Relaxed structures: Al3As2Sb

The As and Sb atoms of Al3As2Sb were arranged in different patterns on the sites that they share. All patterns used one cell of 12 atoms with 6 of these sites, and the atoms and the lattice relaxed.

Al3As2Sb (started in I-4m2), I-4m2 order, relaxed in LAK (VASP):
{"group": "F222", "cell": {"a": 5.907, "b": 5.909, "c": 17.748}, "sites": [["Al", "4a", 0, 0, 0], ["Al", "8g", 0, 0, 0.3423], ["As", "8h", 0.25, 0.25, 0.0787], ["Sb", "4d", 0.25, 0.25, 0.75]]}

Al3As2Sb (C2221), relaxed in r2SCAN (VASP):
{"group": "C222_1", "cell": {"a": 5.85, "b": 17.496, "c": 5.846}, "sites": [["Al", "4a", 0.2271, 0.5, 0], ["Al", "8c", 0.2404, 0.329, 0.5175], ["As", "4b", 0, 0.2522, 0.25], ["As", "4b", 0, 0.4151, 0.75], ["Sb", "4b", 0, 0.0862, 0.75]]}

Al3As2Sb (C2221), relaxed in PBEsol (VASP):
{"group": "C222_1", "cell": {"a": 5.848, "b": 17.482, "c": 5.845}, "sites": [["Al", "4a", 0.2274, 0.5, 0], ["Al", "8c", 0.2407, 0.329, 0.5181], ["As", "4b", 0, 0.2526, 0.25], ["As", "4b", 0, 0.4152, 0.75], ["Sb", "4b", 0, 0.0863, 0.75]]}

Al3As2Sb (C222), relaxed in r2SCAN (VASP):
{"group": "C222", "cell": {"a": 5.847, "b": 17.519, "c": 5.849}, "sites": [["Al", "4k", 0.25, 0.25, 0.2767], ["Al", "8l", 0.24, 0.4209, 0.7442], ["As", "2b", 0, 0.5, 0], ["As", "2d", 0, 0, 0.5], ["As", "4h", 0, 0.3369, 0.5], ["Sb", "4g", 0, 0.1662, 0]]}

Al3As2Sb (C222), relaxed in PBEsol (VASP):
{"group": "C222", "cell": {"a": 5.845, "b": 17.51, "c": 5.846}, "sites": [["Al", "4k", 0.25, 0.25, 0.2773], ["Al", "8l", 0.2403, 0.4209, 0.7445], ["As", "2b", 0, 0.5, 0], ["As", "2d", 0, 0, 0.5], ["As", "4h", 0, 0.3371, 0.5], ["Sb", "4g", 0, 0.1664, 0]]}

Al3As2Sb (C222), relaxed in LAK (VASP):
{"group": "C222", "cell": {"a": 5.912, "b": 17.717, "c": 5.915}, "sites": [["Al", "4k", 0.25, 0.25, 0.7761], ["Al", "8l", 0.2398, 0.4208, 0.2441], ["As", "2a", 0, 0, 0], ["As", "2c", 0, 0.5, 0.5], ["As", "4g", 0, 0.3367, 0], ["Sb", "4h", 0, 0.166, 0.5]]}
